Computed properties of Pb7Si (P-4m2)

This crystal was derived from Ge7Si (P-4m2; itself made from Ge by substitution) by replacing Ge by Pb.

r2SCAN: meta-GGA DFT (VASP), gave the structure
PBEsol: plane-wave DFT (Quantum ESPRESSO), relaxed for itself
SevenNet-0: machine-learned potential, relaxed for itself
LAK: meta-GGA DFT (VASP), relaxed for itself

Computing times, on virtual CPUs of a shared Intel Xeon server
Method | k-points | One run
r2SCAN (VASP) | 8×8×3 | not given
r2SCAN (GPAW) | 8×8×3 | 4.7 min on 8 CPUs
PBEsol (Quantum ESPRESSO) | 8×8×3 | not given
LAK (VASP) | 8×8×3 | not given
TM (VASP) | 8×8×3 | not given
HSE06 (VASP) | 4×4×2 | not given
SevenNet-0 | n/a | under 1 s on 1 CPU
One run is the wall time to compute the 8-atom cell from scratch, at fixed geometry with those k-points, plus any analysis of its bands, orbitals and charges, which differs between methods.

A machine-learned potential finds that this structure, once disturbed, distorts and gains at least 162 meV per atom. The density of states is a broadened average over interpolated bands, and can be 20% or more from the value at the Fermi level itself.

data_Pb7Si
_symmetry_space_group_name_H-M 'P-4m2'
_symmetry_Int_Tables_number 115
_cell_length_a 4.728
_cell_length_b 4.728
_cell_length_c 13.877
_cell_angle_alpha 90
_cell_angle_beta 90
_cell_angle_gamma 90
loop_
_atom_site_label
_atom_site_fract_x
_atom_site_fract_y
_atom_site_fract_z
Si1 0 0 0.5
Pb1 0 0.5 0.3953
Pb2 0.5 0.5 0.2627
Pb3 0.5 0 0.1323
Pb4 0 0 0

At 0 K, SevenNet-0 finds a vibration that is very soft or unstable. In r2SCAN it is unstable against its elements.

Property | Method and value
Formation energy (eV/atom) | r2SCAN gives 0.257, PBEsol gives 0.374, SevenNet-0 gives 0.353, LAK gives 0.197
Volume per atom (Å³) | r2SCAN gives 38.78, PBEsol gives 38.01, SevenNet-0 gives 40.43, LAK gives 42.43
Density of states at E_F (states/eV per atom) | r2SCAN gives 0.28, PBEsol gives 0.30, LAK gives 0.30

It has no band gap in r2SCAN, and the states at the Fermi level are mainly Pb p. With 10×10×4 k-points in place of 8×8×3, r2SCAN gives a density of states at E_F of 0.24 states/eV per atom.